Relaxed structures: CaB6

In CaB6, one Ca atom in 4 was replaced by Na or Sr. All runs used one cell of 28 atoms, in which the atoms and the lattice relaxed.

Na substituting for Ca in CaB6 (Pm-3m), 1 in 4, relaxed in r2SCAN (VASP):
{"group": "Im-3m", "cell": {"a": 8.28}, "sites": [["B", "48k", 0.1003, 0.25, 0.25], ["Ca", "6b", 0, 0, 0.5], ["Na", "2a", 0, 0, 0]]}

Na substituting for Ca in CaB6 (Pm-3m), 1 in 4, relaxed in PBEsol (GPAW):
{"group": "Im-3m", "cell": {"a": 8.266}, "sites": [["B", "48k", 0.1003, 0.25, 0.25], ["Ca", "6b", 0, 0, 0.5], ["Na", "2a", 0, 0, 0]]}

Na substituting for Ca in CaB6 (Pm-3m), 1 in 4, relaxed in AM05 (VASP):
{"group": "Im-3m", "cell": {"a": 8.273}, "sites": [["B", "48k", 0.1003, 0.25, 0.25], ["Ca", "6b", 0, 0, 0.5], ["Na", "2a", 0, 0, 0]]}

Sr substituting for Ca in CaB6 (Pm-3m), 1 in 4, relaxed in r2SCAN (VASP):
{"group": "Im-3m", "cell": {"a": 8.303}, "sites": [["B", "48k", 0.101, 0.2501, 0.2501], ["Ca", "6b", 0, 0, 0.5], ["Sr", "2a", 0, 0, 0]]}

Sr substituting for Ca in CaB6 (Pm-3m), 1 in 4, relaxed in PBEsol (GPAW):
{"group": "Im-3m", "cell": {"a": 8.281}, "sites": [["B", "48k", 0.1009, 0.2501, 0.2501], ["Ca", "6b", 0, 0, 0.5], ["Sr", "2a", 0, 0, 0]]}

Sr substituting for Ca in CaB6 (Pm-3m), 1 in 4, relaxed in AM05 (VASP):
{"group": "Im-3m", "cell": {"a": 8.288}, "sites": [["B", "48k", 0.1009, 0.2501, 0.2501], ["Ca", "6b", 0, 0, 0.5], ["Sr", "2a", 0, 0, 0]]}
